Relaxed structures from a DFT study of Cl on Se's site in ZnSe (F-43m)

They can include metastable forms and reference structures, such as a clean host or a free molecule. Learned potentials proposed many of the starting structures, and made any amorphous part.

A periodic cell (ClSe26Zn27, charge +1), relaxed in r2SCAN:
54
Lattice="-8.4998 0 8.4998 0 8.4998 8.4998 -8.4998 8.4998 0" pbc="T T T"
Zn -5.664 2.836 2.831
Zn -2.835 5.675 2.84
Zn -5.579 8.414 2.916
Zn -0.121 2.959 2.955
Se -4.248 4.245 4.247
Se -7.099 7.08 4.249
Se -9.917 9.892 4.254
Zn -2.832 2.843 5.666
Zn -11.332 5.673 5.664
Zn -5.655 5.673 5.661
Zn -0.005 5.674 5.67
Zn -8.489 8.509 5.691
Zn -2.83 8.491 5.665
Zn -5.665 11.33 5.69
Se -7.104 4.252 7.076
Se -9.917 7.081 7.079
Se -4.249 7.082 7.087
Se -12.742 9.893 7.08
Se -7.078 9.915 7.092
Se -9.912 12.744 7.085
Zn -5.552 2.947 8.382
Zn -0.074 8.423 8.418
Zn -8.494 5.697 8.502
Zn -2.828 5.673 8.492
Zn -11.307 8.508 8.506
Zn -5.665 8.504 8.502
Zn -8.497 11.337 8.499
Zn -2.855 11.331 8.499
Zn -5.67 14.148 8.504
Se -9.921 4.253 9.891
Se -12.748 7.079 9.897
Se -7.081 7.087 9.917
Cl -15.579 9.877 9.911
Se -9.906 9.914 9.917
Se -4.253 9.915 9.914
Se -12.741 12.748 9.938
Se -7.079 12.739 9.915
Se -9.911 15.581 9.933
Zn -5.667 5.694 11.327
Zn -8.496 8.505 11.33
Zn -2.854 8.508 11.323
Zn -11.308 11.33 11.33
Zn -8.492 14.147 11.325
Se -9.909 7.08 12.746
Se -7.081 9.914 12.741
Se -12.746 9.931 12.751
Se -15.555 12.751 12.757
Se -9.917 12.752 12.751
Se -12.745 15.58 12.752
Zn -5.671 8.508 14.142
Zn -8.496 11.331 14.141
Se -9.914 9.932 15.581
Se -12.745 12.752 15.58
Se -15.56 15.58 15.584

A periodic cell (ClSe26Zn27, charge -1), relaxed in r2SCAN:
54
Lattice="-8.4998 0 8.4998 0 8.4998 8.4998 -8.4998 8.4998 0" pbc="T T T"
Zn -0.323 0.322 0.325
Zn -0.461 1.968 2.008
Zn -5.62 2.829 2.82
Se -7.069 7.101 4.217
Se -4.226 4.256 4.253
Se -9.915 9.881 4.254
Zn -11.258 11.351 5.629
Zn -11.358 5.7 5.7
Zn -5.67 5.673 5.653
Zn -8.488 8.523 5.668
Zn -2.832 8.485 5.652
Zn -14.232 8.515 5.763
Se -7.057 4.228 7.098
Se -9.875 7.077 7.099
Se -4.253 7.069 7.08
Se -12.67 9.926 7.056
Se -7.071 9.923 7.1
Se -9.89 12.763 7.08
Zn -5.414 2.986 8.401
Zn -11.343 2.922 8.45
Zn -8.477 5.661 8.536
Zn -14.241 5.771 8.497
Zn -11.295 8.51 8.512
Zn -5.638 8.521 8.514
Zn -8.497 11.35 8.504
Zn -11.334 14.141 8.485
Se -9.885 4.239 9.916
Se -12.682 7.048 9.93
Se -7.062 7.099 9.93
Se -9.915 9.939 9.942
Se -4.196 9.914 9.922
Se -7.065 12.75 9.933
Se -12.711 12.833 9.982
Se -10.023 15.472 9.972
Cl -14.781 10.078 10.052
Zn -11.252 5.642 11.342
Zn -8.497 8.507 11.342
Zn -8.511 14.158 11.324
Zn -11.338 11.356 11.369
Zn -14.256 14.137 11.443
Zn -11.364 16.94 11.414
Zn -13.932 8.418 11.468
Se -7.06 9.928 12.746
Se -15.719 12.723 12.708
Se -9.886 7.082 12.774
Se -9.915 12.781 12.786
Se -12.835 15.579 12.828
Se -12.723 9.974 12.85
Zn -8.495 11.337 14.148
Zn -14.265 11.458 14.135
Zn -16.871 14.228 14.222
Se -10 9.98 15.472
Se -12.826 12.82 15.593
Se -15.705 15.782 15.766

A periodic cell (ClSe26Zn27, atomic moments summing to 0.6 μB), relaxed in r2SCAN:
54
Lattice="-8.4998 0 8.4998 0 8.4998 8.4998 -8.4998 8.4998 0" pbc="T T T"
Zn -5.659 2.841 2.832
Zn -0.072 2.907 2.906
Zn -5.612 8.444 2.879
Se -4.244 4.248 4.247
Se -7.096 7.082 4.246
Se -9.915 9.898 4.247
Zn -2.831 2.834 5.662
Zn -11.33 5.673 5.662
Zn -5.659 5.674 5.657
Zn -8.496 8.506 5.679
Zn -5.667 11.335 5.678
Se -7.095 4.251 7.079
Se -9.913 7.078 7.079
Se -4.247 7.083 7.081
Se -12.744 9.898 7.078
Se -7.08 9.915 7.085
Se -9.915 12.747 7.076
Zn -5.593 2.901 8.422
Zn -0.096 8.401 8.397
Zn -8.494 5.687 8.498
Zn -2.836 5.662 8.492
Zn -11.314 8.505 8.496
Zn -5.664 8.504 8.495
Zn -8.501 11.34 8.491
Zn -2.845 11.337 8.502
Zn -5.664 14.152 8.5
Se -9.912 4.251 9.899
Se -12.749 7.083 9.896
Se -7.08 7.086 9.914
Cl -15.567 9.888 9.923
Se -9.907 9.913 9.912
Se -4.251 9.914 9.912
Se -12.751 12.743 9.929
Se -7.079 12.738 9.912
Se -9.921 15.575 9.928
Zn -11.336 5.675 11.331
Zn -5.666 5.686 11.326
Zn -8.5 8.502 11.328
Zn -2.849 8.508 11.329
Zn -11.315 11.334 11.324
Zn -8.492 14.152 11.326
Se -9.913 7.079 12.745
Se -12.753 9.933 12.739
Se -7.08 9.912 12.738
Se -15.561 12.744 12.744
Se -9.915 12.746 12.747
Se -12.747 15.578 12.748
Zn -5.665 8.508 14.147
Zn -8.49 11.336 14.146
Zn -8.498 5.664 14.159
Zn -11.339 8.498 14.152
Se -9.919 9.931 15.572
Se -12.743 12.747 15.577
Se -15.563 15.575 15.577

A periodic cell (ClSe26Zn27, charge +1), relaxed in r2SCAN:
54
Lattice="-8.4998 0 8.4998 0 8.4998 8.4998 -8.4998 8.4998 0" pbc="T T T"
Zn -5.681 2.854 2.829
Zn -5.593 8.435 2.894
Zn -0.2 3.045 3.021
Se -4.254 4.255 4.244
Se -7.103 7.094 4.238
Se -9.935 9.906 4.262
Zn -5.653 5.688 5.647
Zn -2.85 2.861 5.681
Zn -11.338 5.693 5.652
Zn -8.49 8.517 5.683
Zn -5.674 11.346 5.683
Se -7.108 4.259 7.082
Se -9.921 7.096 7.073
Se -4.256 7.096 7.08
Se -12.759 9.912 7.083
Se -7.091 9.933 7.084
Se -9.923 12.767 7.082
Zn -5.603 2.919 8.427
Zn -0.069 8.441 8.42
Zn -8.49 5.716 8.494
Zn -2.841 5.689 8.491
Zn -11.318 8.521 8.498
Zn -5.676 8.52 8.488
Zn -2.865 11.34 8.491
Zn -8.511 11.353 8.493
Zn -5.678 14.157 8.496
Se -9.939 4.281 9.878
Se -12.754 7.089 9.889
Se -7.089 7.113 9.913
Cl -15.531 9.859 9.859
Se -9.918 9.929 9.912
Se -4.27 9.934 9.907
Se -12.758 12.759 9.931
Se -7.092 12.756 9.91
Se -9.918 15.599 9.926
Zn -11.349 5.696 11.336
Zn -5.67 5.72 11.314
Zn -8.509 8.527 11.332
Zn -2.867 8.535 11.312
Zn -11.323 11.347 11.322
Zn -8.507 14.163 11.322
Se -9.921 7.096 12.743
Se -12.757 9.939 12.74
Se -7.09 9.931 12.743
Se -9.926 12.763 12.745
Se -12.752 15.603 12.742
Se -15.56 12.78 12.758
Zn -5.679 8.524 14.143
Zn -8.505 11.352 14.146
Zn -8.516 5.697 14.17
Zn -11.341 8.508 14.162
Se -9.919 9.943 15.581
Se -12.75 12.766 15.569
Se -15.571 15.591 15.581

A periodic cell (ClSe63Zn64, charge +1), relaxed in r2SCAN:
128
Lattice="-11.333 0 11.333 0 11.333 11.333 -11.333 11.333 0" pbc="T T T"
Zn -2.844 5.678 2.837
Zn -5.659 8.494 2.841
Zn -8.412 11.239 2.921
Zn -0.132 2.961 2.964
Se -4.251 4.243 4.245
Se -7.088 7.078 4.246
Se -9.932 9.914 4.249
Se -12.753 12.726 4.255
Zn -2.844 2.84 5.677
Zn -5.665 5.669 5.668
Zn -0.004 5.678 5.678
Zn -14.168 8.5 5.667
Zn -8.493 8.494 5.673
Zn -2.834 8.499 5.668
Zn -11.33 11.332 5.697
Zn -5.66 11.328 5.673
Zn -8.497 14.164 5.698
Se -7.088 4.243 7.082
Se -9.925 7.083 7.082
Se -4.25 7.08 7.083
Se -12.753 9.911 7.084
Se -7.087 9.918 7.087
Se -15.583 12.738 7.084
Se -9.916 12.746 7.087
Se -12.744 15.576 7.085
Zn -5.657 2.84 8.49
Zn -14.169 5.671 8.496
Zn -8.496 5.676 8.49
Zn -2.834 5.669 8.499
Zn -16.998 8.5 8.498
Zn -11.332 8.506 8.503
Zn -5.665 8.498 8.499
Zn -0.007 8.494 8.493
Zn -14.162 11.336 8.504
Zn -8.499 11.333 8.51
Zn -2.839 11.328 8.494
Zn -11.334 14.168 8.51
Zn -5.67 14.166 8.504
Zn -8.501 16.997 8.505
Se -9.936 4.245 9.917
Se -12.754 7.083 9.912
Se -7.088 7.081 9.922
Se -15.582 9.911 9.913
Se -9.917 9.915 9.919
Se -4.252 9.919 9.921
Se -18.414 12.727 9.914
Se -12.748 12.747 9.919
Se -7.084 12.749 9.918
Se -15.58 15.576 9.922
Se -9.915 15.579 9.918
Se -12.744 18.411 9.922
Zn -8.384 2.944 11.216
Zn -0.081 11.246 11.25
Zn -11.332 5.701 11.332
Zn -5.657 5.676 11.329
Zn -14.163 8.506 11.334
Zn -8.498 8.511 11.332
Zn -2.839 8.495 11.326
Zn -16.969 11.332 11.335
Zn -11.33 11.337 11.336
Zn -5.676 11.333 11.332
Zn -14.157 14.168 11.333
Zn -8.503 14.165 11.336
Zn -2.864 14.164 11.33
Zn -11.333 16.991 11.333
Zn -5.671 16.997 11.334
Zn -8.5 19.806 11.332
Se -12.751 4.249 12.728
Se -15.584 7.083 12.741
Se -18.416 9.914 12.734
Se -12.748 9.915 12.749
Cl -21.251 12.719 12.75
Se -4.252 12.747 12.75
Se -7.084 15.579 12.749
Se -9.916 7.084 12.75
Se -7.084 9.916 12.751
Se -15.58 12.746 12.751
Se -9.916 12.748 12.75
Se -18.418 15.578 12.769
Se -12.748 15.579 12.751
Se -15.581 18.416 12.759
Se -9.916 18.412 12.751
Se -12.746 21.249 12.765
Zn -8.499 5.7 14.166
Zn -11.334 8.511 14.168
Zn -5.67 8.506 14.165
Zn -14.156 11.333 14.168
Zn -8.502 11.337 14.164
Zn -2.863 11.331 14.163
Zn -16.97 14.165 14.168
Zn -11.33 14.165 14.163
Zn -5.676 14.168 14.167
Zn -14.162 16.997 14.165
Zn -8.5 16.991 14.167
Zn -11.334 19.805 14.166
Se -12.744 7.081 15.578
Se -15.579 9.919 15.579
Se -9.914 9.916 15.582
Se -12.748 12.749 15.582
Se -7.084 12.747 15.582
Se -18.42 12.762 15.579
Se -21.228 15.581 15.585
Se -15.582 15.585 15.587
Se -9.917 15.579 15.582
Se -18.411 18.415 15.587
Se -12.753 18.413 15.587
Se -15.583 21.244 15.586
Zn -8.501 8.506 16.995
Zn -11.334 11.333 16.99
Zn -5.671 11.336 16.994
Zn -14.163 14.166 16.995
Zn -8.499 14.168 16.99
Zn -16.997 17.004 17.002
Zn -11.332 16.997 16.994
Se -12.745 9.919 18.414
Se -9.916 12.747 18.414
Se -15.582 12.754 18.417
Se -18.412 15.585 18.417
Se -12.754 15.585 18.415
Se -21.239 18.416 18.419
Se -15.582 18.416 18.416
Se -18.412 21.244 18.415
Zn -8.502 11.331 19.802
Zn -11.336 14.166 19.801
Se -15.583 15.585 21.246
Se -18.412 18.413 21.246
Se -12.744 12.763 21.255
Se -21.233 21.248 21.251

A periodic cell (ClSe26Zn27, charge +1), relaxed in HSE06:
54
Lattice="-8.4998 0 8.4998 0 8.4998 8.4998 -8.4998 8.4998 0" pbc="T T T"
Zn -5.664 2.836 2.831
Zn -2.835 5.675 2.84
Zn -5.579 8.414 2.916
Zn -0.121 2.959 2.955
Se -4.248 4.245 4.247
Se -7.099 7.08 4.249
Se -9.917 9.892 4.254
Zn -2.832 2.843 5.666
Zn -11.332 5.673 5.664
Zn -5.655 5.673 5.661
Zn -0.005 5.674 5.67
Zn -8.489 8.509 5.691
Zn -2.83 8.491 5.665
Zn -5.665 11.33 5.69
Se -7.104 4.252 7.076
Se -9.917 7.081 7.079
Se -4.249 7.082 7.087
Se -12.742 9.893 7.08
Se -7.078 9.915 7.092
Se -9.912 12.744 7.085
Zn -5.552 2.947 8.382
Zn -0.074 8.423 8.418
Zn -8.494 5.697 8.502
Zn -2.828 5.673 8.492
Zn -11.307 8.508 8.506
Zn -5.665 8.504 8.502
Zn -8.497 11.337 8.499
Zn -2.855 11.331 8.499
Zn -5.67 14.148 8.504
Se -9.921 4.253 9.891
Se -12.748 7.079 9.897
Se -7.081 7.087 9.917
Cl -15.579 9.877 9.911
Se -9.906 9.914 9.917
Se -4.253 9.915 9.914
Se -12.741 12.748 9.938
Se -7.079 12.739 9.915
Se -9.911 15.581 9.933
Zn -5.667 5.694 11.327
Zn -8.496 8.505 11.33
Zn -2.854 8.508 11.323
Zn -11.308 11.33 11.33
Zn -8.492 14.147 11.325
Se -9.909 7.08 12.746
Se -7.081 9.914 12.741
Se -12.746 9.931 12.751
Se -15.555 12.751 12.757
Se -9.917 12.752 12.751
Se -12.745 15.58 12.752
Zn -5.671 8.508 14.142
Zn -8.496 11.331 14.141
Se -9.914 9.932 15.581
Se -12.745 12.752 15.58
Se -15.56 15.58 15.584

A periodic cell (ClSe26Zn27, net moment 1 μB), relaxed in HSE06:
54
Lattice="-8.4998 0 8.4998 0 8.4998 8.4998 -8.4998 8.4998 0" pbc="T T T"
Zn -5.661 2.842 2.833
Zn -0.063 2.896 2.895
Zn -5.613 8.446 2.879
Se -4.245 4.25 4.25
Se -7.095 7.085 4.24
Se -9.911 9.9 4.243
Zn -11.33 5.673 5.661
Zn -5.667 5.674 5.656
Zn -8.497 8.507 5.674
Zn -11.33 11.327 5.662
Zn -5.669 11.335 5.673
Se -7.089 4.245 7.08
Se -9.911 7.078 7.081
Se -4.247 7.079 7.077
Se -12.751 9.901 7.079
Se -7.08 9.913 7.083
Se -9.917 12.748 7.076
Zn -5.602 2.892 8.433
Zn -0.085 8.413 8.41
Zn -8.492 5.681 8.498
Zn -2.831 5.669 8.497
Zn -11.319 8.508 8.494
Zn -5.662 8.503 8.494
Zn -8.502 11.341 8.49
Zn -2.842 11.336 8.503
Zn -5.666 14.154 8.498
Se -9.911 4.246 9.902
Se -12.75 7.085 9.897
Se -7.079 7.086 9.912
Cl -15.57 9.88 9.922
Se -9.909 9.914 9.912
Se -4.252 9.915 9.914
Se -12.75 12.745 9.92
Se -7.08 12.741 9.912
Se -9.915 15.578 9.93
Zn -11.336 5.674 11.327
Zn -5.667 5.681 11.325
Zn -8.498 8.504 11.329
Zn -2.845 8.508 11.328
Zn -11.321 11.336 11.322
Zn -8.494 14.154 11.327
Se -9.914 7.081 12.746
Se -12.751 9.925 12.741
Se -7.079 9.915 12.742
Se -15.571 12.746 12.744
Se -9.916 12.744 12.747
Se -12.747 15.577 12.744
Zn -5.664 8.508 14.147
Zn -8.489 11.337 14.148
Zn -8.496 5.669 14.163
Zn -11.336 8.502 14.157
Se -9.916 9.931 15.575
Se -12.743 12.744 15.577
Se -15.563 15.58 15.577

A periodic cell (ClSe26Zn27, charge -1), relaxed in HSE06:
54
Lattice="-8.4998 0 8.4998 0 8.4998 8.4998 -8.4998 8.4998 0" pbc="T T T"
Zn -0.297 0.335 0.336
Zn -0.442 1.999 2.042
Zn -5.624 2.83 2.817
Se -7.074 7.106 4.219
Se -4.233 4.255 4.254
Se -9.927 9.876 4.264
Zn -11.26 11.358 5.634
Zn -11.362 5.698 5.702
Zn -5.677 5.679 5.653
Zn -8.49 8.527 5.674
Zn -14.239 8.507 5.77
Se -12.663 9.915 7.046
Se -7.057 4.232 7.098
Se -9.881 7.076 7.097
Se -4.257 7.075 7.078
Se -7.071 9.927 7.095
Se -9.882 12.772 7.078
Zn -11.341 2.92 8.443
Zn -5.405 2.985 8.391
Zn -2.835 5.649 8.481
Zn -8.478 5.665 8.533
Zn -14.24 5.773 8.494
Zn -11.292 8.511 8.518
Zn -5.644 8.526 8.515
Zn -8.497 11.351 8.504
Se -9.89 4.245 9.912
Se -12.673 7.039 9.926
Se -7.063 7.096 9.932
Se -9.909 9.939 9.947
Se -4.195 9.916 9.916
Se -7.067 12.753 9.929
Cl -14.757 10.054 10.027
Se -12.715 12.833 9.986
Se -10.015 15.484 9.964
Zn -8.494 8.506 11.349
Zn -8.512 14.165 11.32
Zn -11.252 5.639 11.352
Zn -11.337 11.358 11.372
Zn -14.266 14.129 11.446
Zn -11.375 16.936 11.41
Zn -13.93 8.412 11.465
Se -15.743 12.694 12.686
Se -9.883 7.077 12.781
Se -7.058 9.928 12.752
Se -12.73 9.975 12.849
Se -9.912 12.784 12.788
Se -12.839 15.578 12.828
Zn -14.271 11.459 14.126
Zn -11.328 8.488 14.154
Zn -8.493 11.338 14.152
Zn -16.861 14.221 14.215
Se -9.99 9.974 15.48
Se -12.831 12.814 15.594
Se -15.719 15.772 15.771

A periodic cell (ClSe26Zn27, charge +1), relaxed in DD-RSH-CAM:
54
Lattice="-8.4998 0 8.4998 0 8.4998 8.4998 -8.4998 8.4998 0" pbc="T T T"
Zn -5.662 2.839 2.834
Zn -0.104 2.943 2.938
Zn -5.596 8.433 2.901
Se -7.095 7.087 4.24
Se -9.909 9.895 4.247
Se -4.245 4.249 4.252
Zn -2.832 2.836 5.667
Zn -11.331 5.673 5.663
Zn -5.663 5.672 5.662
Zn -8.488 8.507 5.687
Zn -2.83 8.498 5.667
Zn -5.665 11.327 5.688
Se -7.101 4.243 7.083
Se -9.914 7.083 7.081
Se -4.245 7.077 7.082
Se -12.753 9.895 7.087
Se -7.08 9.914 7.091
Se -9.915 12.749 7.08
Zn -5.567 2.935 8.399
Zn -0.062 8.438 8.434
Zn -8.492 5.694 8.502
Zn -2.827 5.672 8.499
Zn -11.309 8.508 8.507
Zn -5.661 8.502 8.497
Zn -8.499 11.339 8.498
Zn -2.853 11.328 8.499
Zn -5.67 14.149 8.503
Se -9.912 4.244 9.892
Se -12.756 7.088 9.901
Se -7.079 7.088 9.915
Cl -15.577 9.888 9.913
Se -9.906 9.914 9.918
Se -4.254 9.915 9.916
Se -12.749 12.743 9.936
Se -7.081 12.742 9.917
Se -9.903 15.588 9.93
Zn -11.334 5.673 11.333
Zn -5.669 5.693 11.327
Zn -8.498 8.502 11.334
Zn -2.85 8.507 11.322
Zn -11.309 11.329 11.329
Zn -8.493 14.15 11.326
Se -12.753 9.927 12.742
Se -7.08 9.916 12.743
Se -15.559 12.743 12.749
Se -9.915 12.75 12.749
Se -12.745 15.582 12.748
Se -9.915 7.078 12.751
Zn -5.673 8.506 14.142
Zn -8.497 11.33 14.142
Zn -8.498 5.674 14.169
Se -9.905 9.929 15.589
Se -12.745 12.75 15.58
Se -15.565 15.589 15.593

A periodic cell (ClSe26Zn27, net moment 1 μB), relaxed in DD-RSH-CAM:
54
Lattice="-8.4998 0 8.4998 0 8.4998 8.4998 -8.4998 8.4998 0" pbc="T T T"
Zn -2.84 2.836 0.005
Zn -5.66 2.842 2.834
Zn -0.046 2.877 2.876
Zn -5.626 8.459 2.866
Se -7.094 7.09 4.237
Se -9.908 9.903 4.24
Se -4.243 4.252 4.251
Zn -8.488 2.837 5.651
Zn -11.33 5.672 5.661
Zn -5.671 5.675 5.656
Zn -8.497 8.508 5.673
Zn -11.33 11.321 5.662
Zn -5.67 11.335 5.671
Se -7.086 4.243 7.083
Se -9.911 7.078 7.082
Se -4.245 7.078 7.076
Se -12.755 9.904 7.083
Se -7.08 9.914 7.084
Se -9.919 12.751 7.074
Zn -5.62 2.874 8.45
Zn -0.069 8.43 8.425
Zn -8.491 5.677 8.499
Zn -11.32 8.509 8.493
Zn -5.661 8.501 8.493
Zn -8.503 11.341 8.489
Zn -11.33 14.168 8.503
Zn -5.666 14.155 8.498
Se -9.909 4.245 9.905
Se -12.754 7.089 9.898
Se -7.079 7.087 9.912
Cl -15.572 9.876 9.92
Se -9.909 9.914 9.913
Se -4.252 9.916 9.913
Se -12.754 12.743 9.917
Se -7.08 12.741 9.912
Se -9.912 15.583 9.929
Zn -11.336 5.674 11.322
Zn -5.668 5.678 11.324
Zn -8.499 8.502 11.33
Zn -2.843 8.509 11.328
Zn -11.323 11.336 11.321
Zn -8.494 14.155 11.327
Se -9.916 7.08 12.748
Se -12.754 9.924 12.738
Se -7.079 9.915 12.741
Se -15.574 12.743 12.74
Se -9.916 12.744 12.747
Se -12.748 15.578 12.744
Zn -5.664 8.508 14.149
Zn -11.336 8.505 14.157
Zn -16.99 14.168 14.163
Se -9.914 9.931 15.576
Se -12.743 12.744 15.577
Se -15.564 15.584 15.58

A periodic cell (ClSe26Zn27, charge -1), relaxed in DD-RSH-CAM:
54
Lattice="-8.4998 0 8.4998 0 8.4998 8.4998 -8.4998 8.4998 0" pbc="T T T"
Zn -0.271 0.335 0.338
Zn -0.403 2.027 2.072
Zn -5.616 2.826 2.813
Se -7.083 7.11 4.213
Se -4.239 4.26 4.256
Se -9.926 9.881 4.272
Zn -11.262 11.363 5.635
Zn -11.363 5.697 5.702
Zn -5.689 5.679 5.651
Zn -8.487 8.527 5.678
Zn -2.83 8.485 5.658
Zn -14.241 8.509 5.772
Se -12.663 9.915 7.046
Se -7.063 4.23 7.099
Se -9.88 7.076 7.097
Se -4.264 7.072 7.074
Se -7.067 9.926 7.101
Se -9.882 12.773 7.08
Zn -11.333 2.921 8.441
Zn -5.411 2.983 8.393
Zn -8.475 5.668 8.536
Zn -2.837 5.65 8.477
Zn -14.243 5.774 8.495
Zn -11.292 8.509 8.518
Zn -5.634 8.529 8.519
Zn -8.497 11.349 8.506
Se -9.887 4.252 9.917
Se -12.674 7.04 9.926
Se -7.059 7.103 9.93
Se -9.913 9.942 9.948
Se -4.178 9.918 9.916
Se -7.062 12.75 9.93
Cl -14.751 10.053 10.024
Se -12.715 12.836 9.987
Se -10.012 15.484 9.96
Zn -8.494 8.508 11.348
Zn -8.513 14.161 11.317
Zn -11.253 5.639 11.357
Zn -11.339 11.358 11.374
Zn -14.276 14.118 11.441
Zn -11.367 16.932 11.413
Zn -13.936 8.416 11.462
Se -7.054 9.929 12.747
Se -15.771 12.668 12.659
Se -9.882 7.08 12.782
Se -9.913 12.786 12.788
Se -12.85 15.572 12.827
Se -12.733 9.976 12.854
Zn -8.493 11.334 14.148
Zn -14.283 11.456 14.118
Zn -16.863 14.211 14.208
Se -9.984 9.971 15.479
Se -12.84 12.814 15.588
Se -15.727 15.774 15.771
